Relaxed structures: NdAl3B4O12

One point defect at a time was put into NdAl3B4O12: B vacancy (site 1 of 2); Al vacancy; B-on-Al antisite. The perfect cell has 40 atoms. Its lattice was held, and the atoms relaxed.

NdAl3B4O12 (R32), spin-polarized, relaxed in PBEsol:
{"group": "R32", "cell": {"a": 9.344, "c": 7.278}, "sites": [["Al", "9d", 0, 0.4437, 0], ["B", "3b", 0, 0, 0.5], ["B", "9e", 0, 0.5584, 0.5], ["Nd", "3a", 0, 0, 0], ["O", "9e", 0, 0.1488, 0.5], ["O", "9e", 0, 0.4096, 0.5], ["O", "18f", 0.0341, 0.8142, 0.1913]]}

NdAl3B4O12 (R32), spin-polarized, relaxed in r2SCAN:
{"group": "R32", "cell": {"a": 9.333, "c": 7.298}, "sites": [["Al", "9d", 0, 0.4435, 0], ["B", "3b", 0, 0, 0.5], ["B", "9e", 0, 0.5589, 0.5], ["Nd", "3a", 0, 0, 0], ["O", "9e", 0, 0.1487, 0.5], ["O", "9e", 0, 0.4102, 0.5], ["O", "18f", 0.0343, 0.8135, 0.1921]]}

A neutral B vacancy (site 1 of 2) in NdAl3B4O12 (R32), 40-atom cell, spin-polarized, relaxed in PBEsol:
{"group": "R32", "cell": {"a": 9.344, "c": 14.556}, "sites": [["Al", "18f", 0.0016, 0.5572, 0.7509], ["B", "3b", 0, 0, 0.5], ["B", "9d", 0, 0.44, 0], ["B", "9e", 0, 0.4412, 0.5], ["Nd", "6c", 0, 0, 0.2472], ["O", "9d", 0, 0.5884, 0], ["O", "9d", 0, 0.8427, 0], ["O", "9e", 0, 0.5896, 0.5], ["O", "9e", 0, 0.8511, 0.5], ["O", "18f", 0.0354, 0.2213, 0.1574], ["O", "18f", 0.0357, 0.2208, 0.6549]]}

A neutral Al vacancy in NdAl3B4O12 (R32), 40-atom cell, spin-polarized, relaxed in PBEsol:
{"group": "C2", "cell": {"a": 11.103, "b": 9.344, "c": 7.256, "beta": 102.89}, "sites": [["Al", "2a", 0, 0.5646, 0], ["Al", "4c", 0.2223, 0.2183, 0.4425], ["Al", "4c", 0.2268, 0.7191, 0.9424], ["B", "4c", 0.0273, 0.2807, 0.8135], ["B", "4c", 0.0311, 0.7796, 0.3086], ["B", "4c", 0.2454, 0.4974, 0.2497], ["B", "4c", 0.2481, 0.9424, 0.246], ["Nd", "2a", 0, 0.9764, 0], ["Nd", "2b", 0, 0.4716, 0.5], ["O", "4c", 0.0284, 0.4305, 0.8259], ["O", "4c", 0.032, 0.9262, 0.2962], ["O", "4c", 0.0463, 0.7108, 0.8448], ["O", "4c", 0.0532, 0.233, 0.3413], ["O", "4c", 0.1058, 0.6999, 0.4448], ["O", "4c", 0.1072, 0.1956, 0.9376], ["O", "4c", 0.1745, 0.5736, 0.0968], ["O", "4c", 0.193, 0.3708, 0.5954], ["O", "4c", 0.1941, 0.8732, 0.0822], ["O", "4c", 0.1975, 0.0749, 0.6016], ["O", "4c", 0.2487, 0.8496, 0.7511], ["O", "4c", 0.2494, 0.0899, 0.2473]]}

A neutral B-on-Al antisite in NdAl3B4O12 (R32), 40-atom cell, spin-polarized, relaxed in PBEsol:
40
Lattice="4.6722 -2.6975 4.852 -4.6722 -2.6975 4.852 0 -5.395 -4.852" pbc="T T T"
O 1.358 -5.406 -1.285
O -0.686 -6.681 -1.191
B -0.042 -5.429 -1.16
O -0.686 -4.286 -0.973
Al 2.543 -4.597 -0.056
Al -2.013 -3.551 -0.028
O 0.64 -7.322 1.113
O 2.629 -6.055 1.054
O -1.954 -5.092 1.118
O 1.289 -3.836 1.067
O -2.017 -7.472 1.2
B 2.021 -7.253 1.202
B -2.631 -6.25 1.222
B 0.542 -2.698 1.222
O 1.107 -1.453 1.252
O 2.799 -8.367 1.445
O -4.031 -6.139 1.409
O -0.827 -2.816 1.359
Nd 0.048 -5.383 2.31
Al -2.174 -8.991 2.382
Al -2.051 -1.802 2.467
O -3.925 -4.515 3.182
O 2.633 -2.403 3.417
O 1.204 -9.255 3.504
O -0.853 -8.127 3.611
B 0.543 -8.058 3.617
B -2.568 -4.571 3.604
B 2.009 -3.6 3.718
O -1.993 -3.335 3.702
O 1.156 -6.851 3.839
O -1.878 -5.707 3.846
O 0.638 -3.703 3.828
O 2.83 -4.646 3.933
Al -0.568 -2.746 4.847
Nd 4.505 -2.654 4.752
O -0.551 -6.683 6.121
B 0.034 -5.354 6.085
O 1.395 -5.344 6.114
O -0.779 -4.256 6.062
B 0.209 -7.632 6.834
